Relaxed structures: Hf2PtGa2

In Hf2PtGa2, one Hf atom in 12 (10-fold site) was replaced by Y or Zr. All runs used one cell of 30 atoms, in which the atoms and the lattice relaxed.

Hf2PtGa2 (C2/m), relaxed in HSE06:
{"group": "C2/m", "cell": {"a": 10.042, "b": 4.116, "c": 9.666, "beta": 115.68}, "sites": [["Ga", "4i", 0.0396, 0.5, 0.3902], ["Ga", "4i", 0.1397, 0.5, 0.0523], ["Hf", "4i", 0.0029, 0, 0.1793], ["Hf", "4i", 0.18, 0, 0.6102], ["Pt", "4i", 0.2176, 0.5, 0.8277]]}

Y substituting for Hf (10-fold site) in Hf2PtGa2 (C2/m), 1 in 12, relaxed in r2SCAN:
30
Lattice="-5.0528 -6.1473 0.0003 -5.0528 6.1473 0.0003 4.1779 0 -8.7453" pbc="T T T"
Ga 0.288 -4.129 -8.265
Ga 0.269 0 -8.296
Ga 0.288 4.129 -8.265
Pt 1.264 -2.06 -7.29
Pt 1.264 2.06 -7.29
Hf -1.583 -2.03 -7.184
Hf 3.431 0 -7.214
Hf -1.583 2.03 -7.184
Pt -3.81 0 -7.149
Ga -2.125 -4.066 -5.374
Hf 0.715 0 -5.388
Ga -2.125 4.066 -5.374
Hf -4.308 -2.083 -5.349
Ga -2.057 0 -5.315
Hf -4.308 2.083 -5.349
Ga -3.838 -4.096 -3.417
Hf -1.588 -2.073 -3.404
Y -6.607 0 -3.417
Ga -3.716 0 -3.421
Hf -1.588 2.073 -3.404
Ga -3.838 4.096 -3.417
Hf -4.324 -2.068 -1.556
Hf 0.692 0 -1.555
Hf -4.324 2.068 -1.556
Pt -7.216 -2.072 -1.468
Pt -2.151 0 -1.47
Pt -7.216 2.072 -1.468
Ga -6.206 -4.1 -0.467
Ga -6.206 4.1 -0.467
Ga -6.306 0 -0.398

Y substituting for Hf (10-fold site) in Hf2PtGa2 (C2/m), 1 in 12, relaxed in PBEsol:
30
Lattice="-5.0312 -6.111 -0.0037 -5.0312 6.111 -0.0037 4.1532 0 -8.674" pbc="T T T"
Ga 0.273 -4.101 -8.197
Ga 0.254 0 -8.228
Ga 0.273 4.101 -8.197
Pt 1.262 -2.045 -7.238
Hf 3.41 0 -7.151
Pt 1.262 2.045 -7.238
Hf -1.582 -2.022 -7.128
Pt -3.791 0 -7.11
Hf -1.582 2.022 -7.128
Ga -2.113 -4.043 -5.329
Hf -4.297 -2.071 -5.311
Ga -2.049 0 -5.275
Hf 0.709 0 -5.342
Hf -4.297 2.071 -5.311
Ga -2.113 4.043 -5.329
Ga -3.829 -4.072 -3.395
Hf -1.585 -2.058 -3.378
Y -6.581 0 -3.393
Ga -3.715 0 -3.399
Hf -1.585 2.058 -3.378
Ga -3.829 4.072 -3.395
Pt -7.195 -2.059 -1.456
Hf -4.31 -2.051 -1.55
Pt -2.147 0 -1.454
Hf 0.69 0 -1.544
Pt -7.195 2.059 -1.456
Hf -4.31 2.051 -1.55
Ga -6.171 -4.075 -0.473
Ga -6.171 4.075 -0.473
Ga -6.266 0 -0.408

Y substituting for Hf (10-fold site) in Hf2PtGa2 (C2/m), 1 in 12, relaxed in HSE06:
30
Lattice="-5.0468 -6.1967 0.0074 -5.0468 6.1967 0.0074 4.1852 0 -8.7695" pbc="T T T"
Ga 0.328 -4.165 -8.292
Ga 0.294 0 -8.316
Ga 0.328 4.165 -8.292
Pt 1.25 -2.078 -7.3
Pt 1.25 2.078 -7.3
Hf -1.581 -2.046 -7.203
Hf 3.437 0 -7.237
Hf -1.581 2.046 -7.203
Pt -3.821 0 -7.142
Ga -2.13 -4.1 -5.39
Hf -4.293 -2.095 -5.351
Hf 0.729 0 -5.404
Hf -4.293 2.095 -5.351
Ga -2.13 4.1 -5.39
Ga -2.053 0 -5.333
Ga -3.817 -4.129 -3.41
Hf -1.584 -2.089 -3.409
Y -6.597 0 -3.417
Ga -3.695 0 -3.414
Hf -1.584 2.089 -3.409
Ga -3.817 4.129 -3.41
Hf 0.699 0 -1.559
Pt -7.177 -2.091 -1.474
Hf -4.308 -2.086 -1.548
Pt -2.13 0 -1.474
Pt -7.177 2.091 -1.474
Hf -4.308 2.086 -1.548
Ga -6.217 -4.136 -0.452
Ga -6.217 4.136 -0.452
Ga -6.338 0 -0.383

Zr substituting for Hf (10-fold site) in Hf2PtGa2 (C2/m), 1 in 12, relaxed in r2SCAN:
30
Lattice="-5.0308 -6.123 0.0043 -5.0308 6.123 0.0043 4.1666 0 -8.7132" pbc="T T T"
Ga 0.305 0 -8.264
Ga 0.291 -4.075 -8.232
Ga 0.291 4.075 -8.232
Hf -1.582 -2.035 -7.154
Pt 1.277 -2.033 -7.215
Pt -3.734 0 -7.232
Hf -1.582 2.035 -7.154
Pt 1.277 2.033 -7.215
Hf -6.593 0 -7.125
Ga -2.084 -4.069 -5.307
Hf -4.306 -2.03 -5.309
Ga -2.081 0 -5.298
Hf 0.73 0 -5.331
Hf -4.306 2.03 -5.309
Ga -2.084 4.069 -5.307
Ga -3.807 -4.084 -3.404
Hf -1.59 -2.053 -3.385
Zr -6.61 0 -3.413
Ga -3.799 0 -3.405
Hf -1.59 2.053 -3.385
Ga -3.807 4.084 -3.404
Hf -4.329 -2.039 -1.569
Hf 0.726 0 -1.552
Hf -4.329 2.039 -1.569
Pt -7.194 -2.062 -1.461
Pt -2.135 0 -1.501
Pt -7.194 2.062 -1.461
Ga -6.193 0 -0.484
Ga -6.197 -4.093 -0.447
Ga -6.197 4.093 -0.447

Zr substituting for Hf (10-fold site) in Hf2PtGa2 (C2/m), 1 in 12, relaxed in PBEsol:
30
Lattice="-5.0077 -6.0928 0.0004 -5.0077 6.0928 0.0004 4.1408 0 -8.6425" pbc="T T T"
Ga 0.277 -4.056 -8.167
Ga 0.289 0 -8.195
Ga 0.277 4.056 -8.167
Pt 1.271 -2.024 -7.165
Pt -3.721 0 -7.182
Pt 1.271 2.024 -7.165
Hf -1.581 -2.024 -7.097
Hf -6.573 0 -7.076
Hf -1.581 2.024 -7.097
Ga -2.072 -4.051 -5.265
Hf -4.289 -2.021 -5.272
Ga -2.071 0 -5.256
Hf 0.721 0 -5.287
Hf -4.289 2.021 -5.272
Ga -2.072 4.051 -5.265
Ga -3.796 -4.064 -3.383
Hf -1.584 -2.041 -3.361
Zr -6.584 0 -3.388
Ga -3.793 0 -3.383
Hf -1.584 2.041 -3.361
Ga -3.796 4.064 -3.383
Hf -4.308 -2.03 -1.56
Hf -4.308 2.03 -1.56
Pt -7.164 -2.049 -1.452
Pt -2.133 0 -1.483
Hf 0.719 0 -1.544
Pt -7.164 2.049 -1.452
Ga -6.161 -4.071 -0.452
Ga -6.159 0 -0.485
Ga -6.161 4.071 -0.452

Zr substituting for Hf (10-fold site) in Hf2PtGa2 (C2/m), 1 in 12, relaxed in HSE06:
30
Lattice="-5.0249 -6.1757 0.0106 -5.0249 6.1757 0.0106 4.1726 0 -8.7269" pbc="T T T"
Ga 0.349 0 -8.285
Ga 0.317 -4.105 -8.241
Ga 0.317 4.105 -8.241
Hf -1.584 -2.055 -7.167
Pt 1.258 -2.048 -7.208
Pt -3.731 0 -7.246
Pt 1.258 2.048 -7.208
Hf -1.584 2.055 -7.167
Hf -6.577 0 -7.119
Ga -2.081 -4.106 -5.318
Hf -4.291 -2.04 -5.303
Ga -2.087 0 -5.312
Hf 0.746 0 -5.334
Hf -4.291 2.04 -5.303
Ga -2.081 4.106 -5.318
Ga -3.787 -4.119 -3.392
Hf -1.592 -2.073 -3.386
Zr -6.604 0 -3.419
Ga -3.795 0 -3.391
Hf -1.592 2.073 -3.386
Ga -3.787 4.119 -3.392
Hf -4.318 -2.053 -1.562
Hf -4.318 2.053 -1.562
Pt -7.164 -2.083 -1.458
Hf -9.303 0 -1.524
Pt -2.099 0 -1.52
Pt -7.164 2.083 -1.458
Ga -6.191 0 -0.489
Ga -6.216 -4.132 -0.428
Ga -6.216 4.132 -0.428
